Crystal record: Pb2LaNbS3O3 (Pmm2)

Pb2LaNbS3O3 was modelled from Pb2BiNbO6 (Pmm2; itself made from PbTiO3 by substitution) by replacing Bi by La, then replacing 50% of the O by S in an ordered pattern.

Method
PBEsol: plane-wave DFT (our DFT code), gave the structure
PBE0@PBE: hybrid DFT (GPAW), at the PBEsol geometry
MACE-MPA-0: machine-learned potential, relaxed for itself

Computing times, on virtual CPUs of a shared Intel Xeon (Granite Rapids) server
Method | k-points | One run
PBEsol (our DFT code) | 7×4×5 | 1.8 min on 1 CPU
MS2 (VASP) | 7×4×5 | not given
PBE0@PBE (GPAW) | 4×2×3 | not given
MACE-MPA-0 | n/a | under 1 s on 1 CPU
One run is the wall time to compute the 10-atom cell from scratch, at fixed geometry with those k-points, plus any analysis of its bands, orbitals and charges, which differs between methods.

The cell's proportions changed by 28% as it relaxed. A machine-learned potential finds that this structure, once disturbed, distorts and gains at least 31 meV per atom. Spin-orbit coupling is left out of the properties listed below, though the crystal holds Pb. The formation energy's elemental references include the S8 molecule.

Structure
Orthorhombic, Pmm2 (No. 25), with a = 3.933 Å, b = 10.141 Å, c = 6.308 Å
S 2h (1/2, 0.2683, 0.523), 1c (1/2, 0, 0.969)
O 1a (0, 0, 0.586), 1b (0, 1/2, 0.450), 1d (1/2, 1/2, 0.121)
Nb 1d (1/2, 1/2, 0.394)
Pb 2g (0, 0.1954, 0.820)
La 1c (1/2, 0, 0.414)

Properties
Property | Method and value
Band gap (eV) | PBEsol gives 1.57, PBE0@PBE gives 3.28
Formation energy (eV/atom) | PBEsol gives −1.601, MACE-MPA-0 gives −1.628
Volume per atom (Å³) | PBEsol gives 25.16, MACE-MPA-0 gives 24.53
Harmonic-mean hole mass (m_e) | PBEsol gives 1.04

In PBEsol the gap is direct; the valence edge is mainly S p; the conduction edge is mainly Nb d.

Stability
At 0 K, MACE-MPA-0 finds it unstable, with imaginary vibration at the zone centre (down to 55i cm⁻¹).